Relaxed structures: WMoSe4

Biaxial strain was applied to WMoSe4 in the (0001) plane. Positive strain is tensile. The atoms and the rest of the lattice relaxed, so that the only stress is the imposed one.

WMoSe4 (P-6m2), -1.2% biaxial strain in the (0001) plane, relaxed in PBE+D3(BJ) (VASP):
{"group": "P-6m2", "cell": {"a": 3.24, "c": 12.821}, "sites": [["Mo", "1f", "2/3", "1/3", 0.5], ["Se", "2h", "1/3", "2/3", 0.3682], ["Se", "2i", "2/3", "1/3", 0.1328], ["W", "1c", "1/3", "2/3", 0]]}

WMoSe4 (P-6m2), -1.2% biaxial strain in the (0001) plane, relaxed in rev-vdW-DF2 (CP2K):
{"group": "P-6m2", "cell": {"a": 3.279, "c": 13.249}, "sites": [["Mo", "1f", "2/3", "1/3", 0.5], ["Se", "2h", "1/3", "2/3", 0.3721], ["Se", "2i", "2/3", "1/3", 0.1285], ["W", "1c", "1/3", "2/3", 0]]}

WMoSe4 (P-6m2), +1.2% biaxial strain in the (0001) plane, relaxed in PBE+D3(BJ) (VASP):
{"group": "P-6m2", "cell": {"a": 3.319, "c": 12.699}, "sites": [["Mo", "1f", "2/3", "1/3", 0.5], ["Se", "2h", "1/3", "2/3", 0.3692], ["Se", "2i", "2/3", "1/3", 0.1317], ["W", "1c", "1/3", "2/3", 0]]}

WMoSe4 (P-6m2), +1.2% biaxial strain in the (0001) plane, relaxed in rev-vdW-DF2 (CP2K):
{"group": "P-6m2", "cell": {"a": 3.358, "c": 13.097}, "sites": [["Mo", "1f", "2/3", "1/3", 0.5], ["Se", "2h", "1/3", "2/3", 0.3727], ["Se", "2i", "2/3", "1/3", 0.1278], ["W", "1c", "1/3", "2/3", 0]]}

WMoSe4 (P-6m2), +2.4% biaxial strain in the (0001) plane, relaxed in PBE+D3(BJ) (VASP):
{"group": "P-6m2", "cell": {"a": 3.358, "c": 12.641}, "sites": [["Mo", "1f", "2/3", "1/3", 0.5], ["Se", "2h", "1/3", "2/3", 0.3697], ["Se", "2i", "2/3", "1/3", 0.1312], ["W", "1c", "1/3", "2/3", 0]]}

WMoSe4 (P-6m2), +2.4% biaxial strain in the (0001) plane, relaxed in LDA (GPAW):
{"group": "P-6m2", "cell": {"a": 3.324, "c": 12.604}, "sites": [["Mo", "1f", "2/3", "1/3", 0.5], ["Se", "2h", "1/3", "2/3", 0.3708], ["Se", "2i", "2/3", "1/3", 0.1299], ["W", "1c", "1/3", "2/3", 0]]}

WMoSe4 (P-6m2), +2.4% biaxial strain in the (0001) plane, relaxed in rev-vdW-DF2 (CP2K):
{"group": "P-6m2", "cell": {"a": 3.398, "c": 13.023}, "sites": [["Mo", "1f", "2/3", "1/3", 0.5], ["Se", "2h", "1/3", "2/3", 0.373], ["Se", "2i", "2/3", "1/3", 0.1274], ["W", "1c", "1/3", "2/3", 0]]}

WMoSe4 (P-6m2), +2.4% biaxial strain in the (0001) plane, other dimensions held, relaxed in PBE+D3(BJ) (VASP):
{"group": "P-6m2", "cell": {"a": 3.358, "c": 12.758}, "sites": [["Mo", "1f", "2/3", "1/3", 0.5], ["Se", "2h", "1/3", "2/3", 0.3707], ["Se", "2i", "2/3", "1/3", 0.1301], ["W", "1c", "1/3", "2/3", 0]]}

WMoSe4 (P-6m2), +2.4% biaxial strain in the (0001) plane, other dimensions held, relaxed in rev-vdW-DF2 (CP2K):
{"group": "P-6m2", "cell": {"a": 3.398, "c": 13.17}, "sites": [["Mo", "1f", "2/3", "1/3", 0.5], ["Se", "2h", "1/3", "2/3", 0.3743], ["Se", "2i", "2/3", "1/3", 0.1261], ["W", "1c", "1/3", "2/3", 0]]}
